Relaxed structures: TaWIr6

In TaWIr6, every Ta atom was replaced by Zr or Nb. Each began in the structure of TaWIr6, and the atoms and the lattice relaxed within its symmetry.

TaWIr6 (P-6m2), relaxed in LDA (VASP):
{"group": "P-6m2", "cell": {"a": 5.494, "c": 4.395}, "sites": [["Ir", "3j", 0.0003, 0.5002, 0], ["Ir", "3k", 0.3391, 0.1696, 0.5], ["Ta", "1a", 0, 0, 0], ["W", "1d", "1/3", "2/3", 0.5]]}

TaWIr6 (P-6m2), relaxed in rMS-RPBEl (VASP):
{"group": "P-6m2", "cell": {"a": 5.505, "c": 4.406}, "sites": [["Ir", "3j", 0.5001, 0.0003, 0], ["Ir", "3k", 0.34, 0.17, 0.5], ["Ta", "1a", 0, 0, 0], ["W", "1d", "1/3", "2/3", 0.5]]}

TaWIr6 (P-6m2), relaxed in r2SCAN+D3(BJ) (our DFT code):
{"group": "P-6m2", "cell": {"a": 5.508, "c": 4.406}, "sites": [["Ir", "3j", 0.0004, 0.5002, 0], ["Ir", "3k", 0.3395, 0.1697, 0.5], ["Ta", "1a", 0, 0, 0], ["W", "1d", "1/3", "2/3", 0.5]]}

TaWIr6 (P-6m2), relaxed in HSE06 (our DFT code):
{"group": "P-6m2", "cell": {"a": 5.508, "c": 4.397}, "sites": [["Ir", "3j", 0.0004, 0.5002, 0], ["Ir", "3k", 0.3404, 0.1702, 0.5], ["Ta", "1a", 0, 0, 0], ["W", "1d", "1/3", "2/3", 0.5]]}

TaWIr6 (P-6m2), relaxed in HISS+SOC (our DFT code):
{"group": "P-6m2", "cell": {"a": 5.489, "c": 4.381}, "sites": [["Ir", "3j", 0.0006, 0.5003, 0], ["Ir", "3k", 0.3407, 0.1704, 0.5], ["Ta", "1a", 0, 0, 0], ["W", "1d", "1/3", "2/3", 0.5]]}

ZrWIr6 (P-6m2), relaxed in PBEsol (our DFT code):
{"group": "P-6m2", "cell": {"a": 5.533, "c": 4.449}, "sites": [["Ir", "3j", 0.5003, 0.0005, 0], ["Ir", "3k", 0.3453, 0.1726, 0.5], ["W", "1d", "1/3", "2/3", 0.5], ["Zr", "1a", 0, 0, 0]]}

ZrWIr6 (P-6m2), relaxed in r2SCAN+D3(BJ) (our DFT code):
{"group": "P-6m2", "cell": {"a": 5.537, "c": 4.453}, "sites": [["Ir", "3j", 0.5001, 0.0002, 0], ["Ir", "3k", 0.3458, 0.1729, 0.5], ["W", "1d", "1/3", "2/3", 0.5], ["Zr", "1a", 0, 0, 0]]}

ZrWIr6 (P-6m2), relaxed in HSE06 (our DFT code):
{"group": "P-6m2", "cell": {"a": 5.536, "c": 4.443}, "sites": [["Ir", "3j", 0.5002, 0.0004, 0], ["Ir", "3k", 0.3467, 0.1734, 0.5], ["W", "1d", "1/3", "2/3", 0.5], ["Zr", "1a", 0, 0, 0]]}

ZrWIr6 (P-6m2), relaxed in HISS+SOC (our DFT code):
{"group": "P-6m2", "cell": {"a": 5.518, "c": 4.43}, "sites": [["Ir", "3j", 0.0001, 0.5, 0], ["Ir", "3k", 0.3471, 0.1735, 0.5], ["W", "1d", "1/3", "2/3", 0.5], ["Zr", "1a", 0, 0, 0]]}

NbWIr6 (P-6m2), relaxed in LDA (VASP):
{"group": "P-6m2", "cell": {"a": 5.492, "c": 4.393}, "sites": [["Ir", "3j", 0.5, 0.0001, 0], ["Ir", "3k", 0.3387, 0.1693, 0.5], ["Nb", "1a", 0, 0, 0], ["W", "1d", "1/3", "2/3", 0.5]]}

NbWIr6 (P-6m2), relaxed in rMS-RPBEl (VASP):
{"group": "P-6m2", "cell": {"a": 5.505, "c": 4.404}, "sites": [["Ir", "3j", 0.5003, 0.0006, 0], ["Ir", "3k", 0.3398, 0.1699, 0.5], ["Nb", "1a", 0, 0, 0], ["W", "1d", "1/3", "2/3", 0.5]]}

NbWIr6 (P-6m2), relaxed in r2SCAN+D3(BJ) (our DFT code):
{"group": "P-6m2", "cell": {"a": 5.508, "c": 4.405}, "sites": [["Ir", "3j", 0.0001, 0.5, 0], ["Ir", "3k", 0.3393, 0.1696, 0.5], ["Nb", "1a", 0, 0, 0], ["W", "1d", "1/3", "2/3", 0.5]]}

NbWIr6 (P-6m2), relaxed in HSE06 (our DFT code):
{"group": "P-6m2", "cell": {"a": 5.506, "c": 4.393}, "sites": [["Ir", "3j", 0, 0.5, 0], ["Ir", "3k", 0.3397, 0.1698, 0.5], ["Nb", "1a", 0, 0, 0], ["W", "1d", "1/3", "2/3", 0.5]]}

NbWIr6 (P-6m2), relaxed in HISS+SOC (our DFT code):
{"group": "P-6m2", "cell": {"a": 5.487, "c": 4.378}, "sites": [["Ir", "3j", 0.0001, 0.5001, 0], ["Ir", "3k", 0.3403, 0.1702, 0.5], ["Nb", "1a", 0, 0, 0], ["W", "1d", "1/3", "2/3", 0.5]]}

ZrWIr6 (P-6m2), held on the lattice of TaWIr6, relaxed in r2SCAN (our DFT code):
{"group": "P-6m2", "cell": {"a": 5.527, "c": 4.42}, "sites": [["Ir", "3j", 0.5, 0, 0], ["Ir", "3k", 0.3455, 0.1728, 0.5], ["W", "1d", "1/3", "2/3", 0.5], ["Zr", "1a", 0, 0, 0]]}

ZrWIr6 (P-6m2), held on the lattice of TaWIr6, relaxed in PBEsol (our DFT code):
{"group": "P-6m2", "cell": {"a": 5.506, "c": 4.405}, "sites": [["Ir", "3j", 0.5002, 0.0004, 0], ["Ir", "3k", 0.3447, 0.1723, 0.5], ["W", "1d", "1/3", "2/3", 0.5], ["Zr", "1a", 0, 0, 0]]}

ZrWIr6 (P-6m2), held on the lattice of TaWIr6, relaxed in r2SCAN+D3(BJ) (our DFT code):
{"group": "P-6m2", "cell": {"a": 5.508, "c": 4.406}, "sites": [["Ir", "3j", 0.5, 0.0001, 0], ["Ir", "3k", 0.3451, 0.1725, 0.5], ["W", "1d", "1/3", "2/3", 0.5], ["Zr", "1a", 0, 0, 0]]}

ZrWIr6 (P-6m2), held on the lattice of TaWIr6, relaxed in HSE06 (our DFT code):
{"group": "P-6m2", "cell": {"a": 5.508, "c": 4.397}, "sites": [["Ir", "3j", 0.5001, 0.0002, 0], ["Ir", "3k", 0.346, 0.173, 0.5], ["W", "1d", "1/3", "2/3", 0.5], ["Zr", "1a", 0, 0, 0]]}

ZrWIr6 (P-6m2), held on the lattice of TaWIr6, relaxed in HISS+SOC (our DFT code):
{"group": "P-6m2", "cell": {"a": 5.489, "c": 4.381}, "sites": [["Ir", "3j", 0.0002, 0.5001, 0], ["Ir", "3k", 0.3464, 0.1732, 0.5], ["W", "1d", "1/3", "2/3", 0.5], ["Zr", "1a", 0, 0, 0]]}
